Relaxed structures: MgZrBi2

A uniaxial stress strained MgZrBi2 along [0001]. Positive strain is tensile. Indices refer to the conventional cell of the ordered crystal (R-3m). On the cubic axes of the simpler crystal in which Mg and Zr aren't told apart, [0001] is of the type <111>. The atoms and the rest of the lattice relaxed, so that the only stress is the imposed one.

MgZrBi2 (R-3m), -1% uniaxial strain along [0001], relaxed in PBEsol (VASP):
{"group": "R-3m", "cell": {"a": 4.148, "c": 21.551}, "sites": [["Bi", "6c", 0, 0, 0.2496], ["Mg", "3a", 0, 0, 0], ["Zr", "3b", 0, 0, 0.5]]}

MgZrBi2 (R-3m), -0.5% uniaxial strain along [0001], relaxed in PBEsol (VASP):
{"group": "R-3m", "cell": {"a": 4.14, "c": 21.66}, "sites": [["Bi", "6c", 0, 0, 0.2495], ["Mg", "3a", 0, 0, 0], ["Zr", "3b", 0, 0, 0.5]]}

MgZrBi2 (R-3m), +0.5% uniaxial strain along [0001], relaxed in PBEsol (VASP):
{"group": "R-3m", "cell": {"a": 4.124, "c": 21.877}, "sites": [["Bi", "6c", 0, 0, 0.2493], ["Mg", "3a", 0, 0, 0], ["Zr", "3b", 0, 0, 0.5]]}

MgZrBi2 (R-3m), +1% uniaxial strain along [0001], relaxed in PBEsol (VASP):
{"group": "R-3m", "cell": {"a": 4.115, "c": 21.986}, "sites": [["Bi", "6c", 0, 0, 0.2493], ["Mg", "3a", 0, 0, 0], ["Zr", "3b", 0, 0, 0.5]]}

MgZrBi2 (R-3m), +1% uniaxial strain along [0001], other dimensions held, relaxed in PBEsol (VASP):
{"group": "R-3m", "cell": {"a": 4.132, "c": 21.986}, "sites": [["Bi", "6c", 0, 0, 0.2491], ["Mg", "3a", 0, 0, 0], ["Zr", "3b", 0, 0, 0.5]]}
